Relaxed structures: Ba2PbF6

In Ba2PbF6, a fraction x of the Ba atoms was replaced by Sr. Every composition used one cell of 9 atoms with 2 of these sites, and the atoms and the lattice relaxed.

Ba2PbF6 (Immm), relaxed in r2SCAN (VASP):
{"group": "Immm", "cell": {"a": 4.319, "b": 6.097, "c": 12.904}, "sites": [["Ba", "4i", 0, 0, 0.3347], ["F", "4h", 0, 0.2616, 0.5], ["F", "8l", 0, 0.2448, 0.1624], ["Pb", "2a", 0, 0, 0]]}

Ba2PbF6 (Immm), relaxed in PBEsol (GPAW):
{"group": "Immm", "cell": {"a": 4.303, "b": 6.07, "c": 12.852}, "sites": [["Ba", "4i", 0, 0, 0.3348], ["F", "4h", 0, 0.2618, 0.5], ["F", "8l", 0, 0.2446, 0.1623], ["Pb", "2a", 0, 0, 0]]}

BaSrPbF6 (Imm2), relaxed in PBEsol (GPAW):
{"group": "Imm2", "cell": {"a": 4.21, "b": 5.944, "c": 12.564}, "sites": [["Ba", "2a", 0, 0, 0.3333], ["F", "4d", 0, 0.2369, 0.8302], ["F", "4d", 0, 0.2537, 0.5069], ["F", "4d", 0, 0.2607, 0.1619], ["Pb", "2a", 0, 0, 0.0032], ["Sr", "2a", 0, 0, 0.6656]]}

Sr2PbF6 (Immm), relaxed in PBEsol (GPAW):
{"group": "Immm", "cell": {"a": 4.107, "b": 5.808, "c": 12.308}, "sites": [["F", "4h", 0, 0.2442, 0.5], ["F", "8l", 0, 0.2531, 0.1687], ["Pb", "2a", 0, 0, 0], ["Sr", "4i", 0, 0, 0.3326]]}
